Relaxed structures: ZnSiN2

One point defect at a time was put into strained ZnSiN2: N vacancy (next to 3 Si and 1 Zn); Zn-on-Si antisite. The perfect cell has 28 atoms. Its lattice was held, and the atoms relaxed.

A neutral N vacancy (next to 3 Si and 1 Zn) in ZnSiN2 (R3m), under -1.2% of biaxial strain in the (0001) plane (on the ordered crystal's own axes), 28-atom cell, spin-polarized, relaxed in PBEsol (VASP):
{"group": "R3", "cell": {"a": 7.995, "c": 15.59}, "sites": [["N", "3a", 0, 0, 0.8149], ["N", "9b", 0.0381, 0.8074, 0.963], ["N", "9b", 0.047, 0.8147, 0.4788], ["N", "9b", 0.1446, 0.4303, 0.8208], ["N", "9b", 0.1448, 0.4359, 0.2962], ["Si", "3a", 0, 0, 0.9214], ["Si", "9b", 0.0444, 0.8101, 0.5859], ["Si", "9b", 0.1404, 0.4234, 0.9276], ["Zn", "3a", 0, 0, 0.4149], ["Zn", "9b", 0.0469, 0.8106, 0.0982], ["Zn", "9b", 0.1413, 0.4285, 0.4302]]}

A neutral Zn-on-Si antisite in ZnSiN2 (R3m), under -1.2% of biaxial strain in the (0001) plane (on the ordered crystal's own axes), 28-atom cell, relaxed in PBEsol (VASP):
{"group": "R3", "cell": {"a": 7.995, "c": 15.59}, "sites": [["N", "3a", 0, 0, 0.0879], ["N", "3a", 0, 0, 0.581], ["N", "9b", 0.0489, 0.8112, 0.7688], ["N", "9b", 0.0537, 0.7863, 0.2528], ["N", "9b", 0.1371, 0.4292, 0.5806], ["N", "9b", 0.1449, 0.429, 0.1009], ["Si", "9b", 0.0424, 0.8045, 0.877], ["Si", "9b", 0.146, 0.4282, 0.2092], ["Zn", "3a", 0, 0, 0.2109], ["Zn", "3a", 0, 0, 0.7146], ["Zn", "9b", 0.0496, 0.8086, 0.3813], ["Zn", "9b", 0.1395, 0.4246, 0.7147]]}
